Relaxed structures: ZrCu7Al5

One point defect at a time was put into ZrCu7Al5: Zr-on-Al antisite (next to 5 Al, 8 Cu and 1 Zr); Al vacancy (next to 4 Al, 6 Cu and 2 Zr); Cu vacancy (site 2 of 3). The perfect cell has 26 atoms. Its lattice was held, and the atoms relaxed.

A neutral Zr-on-Al antisite (next to 5 Al, 8 Cu and 1 Zr) in ZrCu7Al5 (Cm), 26-atom cell, relaxed in r2SCAN:
26
Lattice="-2.4396 4.2327 -4.2633 -2.4396 -4.2327 -4.2633 -7.3189 4.2327 4.2633" pbc="T T T"
Zr -4.866 0 -5.559
Al -7.327 1.328 -4.355
Cu -9.766 2.297 -4.303
Cu -4.867 2.452 -4.265
Zr -7.323 4.233 -4.251
Al -4.921 0 -2.871
Cu -9.714 4.233 -2.564
Cu -4.923 4.233 -2.457
Cu -3.675 -2.048 -2.192
Cu -3.675 2.048 -2.192
Cu -8.531 2.086 -2.206
Cu -6.112 2.098 -2.196
Al -2.435 0 -1.715
Al -7.325 0 -1.636
Al -7.332 4.233 -1.406
Al -9.745 2.909 -0.104
Al -4.887 2.905 -0.092
Al -9.745 5.556 -0.104
Zr -9.752 0 -0.007
Cu -2.427 1.781 -0.002
Cu -7.326 1.936 -0.04
Al -7.288 4.233 1.252
Cu -6.092 2.147 2.057
Cu -3.672 2.134 2.067
Cu -8.524 2.192 2.061
Cu -8.524 6.273 2.061

A neutral Zr-on-Al antisite (next to 5 Al, 8 Cu and 1 Zr) in ZrCu7Al5 (Cm), 26-atom cell, relaxed in PBEsol:
26
Lattice="-2.4371 4.2166 -4.2501 -2.4371 -4.2166 -4.2501 -7.3113 4.2166 4.2501" pbc="T T T"
Zr -4.873 0 -8.486
Zr -4.861 0 -5.543
Al -7.307 1.33 -4.345
Cu -9.756 2.271 -4.29
Cu -4.863 2.432 -4.252
Zr -7.309 4.217 -4.235
Al -4.917 0 -2.857
Cu -9.711 4.217 -2.59
Cu -4.91 4.217 -2.468
Cu -3.668 -2.043 -2.186
Cu -3.668 2.043 -2.186
Cu -8.522 2.08 -2.202
Cu -6.104 2.092 -2.188
Al -2.431 0 -1.686
Al -7.318 0 -1.594
Al -7.326 4.217 -1.41
Al -9.748 2.892 -0.112
Al -4.87 2.886 -0.095
Al -9.748 5.541 -0.112
Cu -2.425 1.785 -0.002
Cu -7.319 1.945 -0.04
Al -7.279 4.217 1.262
Cu -6.084 2.137 2.048
Cu -8.52 2.18 2.05
Cu -8.52 6.253 2.05
Cu -3.667 2.125 2.062

A neutral Al vacancy (next to 4 Al, 6 Cu and 2 Zr) in ZrCu7Al5 (Cm), 26-atom cell, relaxed in r2SCAN:
25
Lattice="-2.4396 4.2327 -4.2633 -2.4396 -4.2327 -4.2633 -7.3189 4.2327 4.2633" pbc="T T T"
Al -4.868 0 -5.673
Al -7.307 1.324 -4.336
Cu -9.782 2.318 -4.29
Cu -4.861 2.333 -4.276
Al -4.802 0 -2.98
Cu -9.77 4.233 -2.562
Cu -4.869 4.233 -2.48
Cu -6.09 -2.083 -2.172
Cu -1.247 -2.055 -2.169
Cu -8.545 2.087 -2.194
Cu -6.09 2.083 -2.172
Cu -1.247 2.055 -2.169
Cu -3.641 -2.057 -2.144
Cu -3.641 2.057 -2.144
Al -7.317 0 -1.643
Al -7.329 4.233 -1.409
Zr -0.125 0 -0.054
Al -9.776 2.904 -0.09
Al -4.867 2.909 -0.073
Al -9.776 5.561 -0.09
Zr -4.738 0 -0.039
Cu -7.342 1.915 -0.027
Cu -2.422 1.9 -0.013
Al -7.385 4.233 1.263
Cu -6.105 2.146 2.069

A neutral Al vacancy (next to 4 Al, 6 Cu and 2 Zr) in ZrCu7Al5 (Cm), 26-atom cell, relaxed in PBEsol:
25
Lattice="-2.4371 4.2166 -4.2501 -2.4371 -4.2166 -4.2501 -7.3113 4.2166 4.2501" pbc="T T T"
Al -4.856 0 -5.674
Al -7.298 1.327 -4.322
Cu -9.772 2.286 -4.274
Cu -4.857 2.342 -4.265
Al -4.793 0 -2.969
Cu -9.761 4.217 -2.602
Cu -4.862 4.217 -2.477
Cu -6.083 -2.073 -2.166
Cu -1.244 -2.046 -2.156
Cu -1.244 2.046 -2.156
Cu -8.536 2.077 -2.183
Cu -6.083 2.073 -2.166
Cu -3.638 -2.049 -2.138
Cu -3.638 2.049 -2.138
Al -7.308 0 -1.587
Al -7.329 4.217 -1.421
Zr -0.146 0 -0.057
Al -9.767 2.888 -0.083
Al -4.861 2.89 -0.072
Al -9.767 5.545 -0.083
Zr -4.709 0 -0.044
Cu -7.335 1.931 -0.023
Cu -2.42 1.875 -0.015
Al -7.381 4.217 1.266
Cu -6.099 2.14 2.067

A neutral Cu vacancy (site 2 of 3) in ZrCu7Al5 (Cm), 26-atom cell, relaxed in r2SCAN:
25
Lattice="-2.4396 4.2327 -4.2633 -2.4396 -4.2327 -4.2633 -7.3189 4.2327 4.2633" pbc="T T T"
Al -4.895 -0.024 -5.639
Al -7.306 1.327 -4.34
Cu -9.76 2.34 -4.292
Al -4.867 -0.01 -3.003
Cu -9.767 4.241 -2.471
Cu -4.87 4.251 -2.457
Cu -6.087 2.118 -2.26
Cu -3.67 2.104 -2.262
Cu -6.097 -2.086 -2.18
Cu -8.532 2.112 -2.185
Cu -3.646 -2.091 -2.133
Cu -1.234 -2.096 -2.135
Al -7.31 0.016 -1.717
Al -2.447 -0.015 -1.661
Al -7.303 4.235 -1.372
Al -9.758 2.897 -0.067
Al -4.88 2.894 -0.115
Al -9.769 5.555 -0.077
Zr -9.74 0.01 0
Zr -4.895 0.004 -0.001
Cu -7.315 1.885 -0.028
Cu -2.444 1.857 -0.024
Al -7.333 4.228 1.27
Cu -6.102 2.141 2.083
Cu -8.55 6.333 2.075

A neutral Cu vacancy (site 2 of 3) in ZrCu7Al5 (Cm), 26-atom cell, relaxed in PBEsol:
25
Lattice="-2.4371 4.2166 -4.2501 -2.4371 -4.2166 -4.2501 -7.3113 4.2166 4.2501" pbc="T T T"
Al -4.898 -0.02 -5.629
Al -7.289 1.333 -4.339
Cu -9.754 2.329 -4.279
Al -4.842 -0.004 -2.982
Cu -9.758 4.222 -2.472
Cu -4.863 4.226 -2.536
Cu -6.081 2.112 -2.26
Cu -6.091 -2.08 -2.173
Cu -8.522 2.106 -2.183
Cu -3.663 2.085 -2.242
Cu -3.641 -2.089 -2.134
Cu -1.232 -2.092 -2.138
Al -7.303 0.015 -1.717
Al -2.441 -0.049 -1.536
Al -7.287 4.22 -1.378
Al -9.746 2.885 -0.068
Al -4.878 2.881 -0.124
Al -9.775 5.55 -0.075
Zr -9.687 0.017 0.006
Zr -4.932 0.009 0.006
Cu -7.306 1.879 -0.032
Cu -2.441 1.887 -0.022
Al -7.342 4.211 1.276
Cu -6.095 2.132 2.073
Cu -8.543 6.296 2.073
